Pb2ZrSnO6 (I4/m)

The starting structure is that of SrSnO3 (I4/mcm), with Sr replaced by Pb and half of the Sn replaced by Zr in one ordered arrangement.

How was it computed?
The geometry is from PBEsol (VASP, 520 eV cutoff) under symmetry constraints. Single-point runs followed with the hybrid HSE06@PBE (GPAW) and r2SCAN (VASP). Values from the machine-learned potential SevenNet-0 follow a separate relaxation.

Computing times, on virtual CPUs of a shared server
Method | k-points | One run
PBEsol (VASP) | 6×6×6 | not given
r2SCAN (VASP) | 6×6×6 | not given
HSE06@PBE (GPAW) | 4×4×4 | 9.7 min on 8 CPUs
SevenNet-0 | n/a | under 1 s on 1 CPU
One run is the wall time to compute the 10-atom cell from scratch, at fixed geometry with those k-points, plus any analysis of its bands, orbitals and charges, which differs between methods.

A machine-learned potential finds that this structure, once disturbed, distorts and gains at least 7 meV per atom. Spin-orbit coupling is left out of the properties listed below, though the crystal holds Pb.

Where are the atoms?
data_Pb2ZrSnO6
_symmetry_space_group_name_H-M 'I4/m'
_symmetry_Int_Tables_number 87
_cell_length_a 5.748
_cell_length_b 5.748
_cell_length_c 8.293
_cell_angle_alpha 90
_cell_angle_beta 90
_cell_angle_gamma 90
loop_
_atom_site_label
_atom_site_fract_x
_atom_site_fract_y
_atom_site_fract_z
O1 0.2995 0.198 0
O2 0 0 0.2491
Zr1 0 0 0.5
Sn1 0 0 0
Pb1 0 0.5 0.25

What does the calculation predict?
Band gap (eV): PBEsol gives 2.24, HSE06@PBE gives 3.36, r2SCAN gives 2.75
Formation energy (eV/atom): PBEsol gives −2.047, SevenNet-0 gives −1.960
Volume per atom (Å³): PBEsol gives 13.70, SevenNet-0 gives 14.29
Harmonic-mean electron mass (m_e): PBEsol gives 0.306, r2SCAN gives 0.325
Harmonic-mean hole mass (m_e): PBEsol gives 0.83, r2SCAN gives 0.86

In PBEsol the gap is indirect; the valence edge is mainly O p and Pb s; the conduction edge is mainly Pb p.

What is known of its stability?
At 0 K, SevenNet-0 finds it unstable, with imaginary vibration at the zone centre (down to 84i cm⁻¹).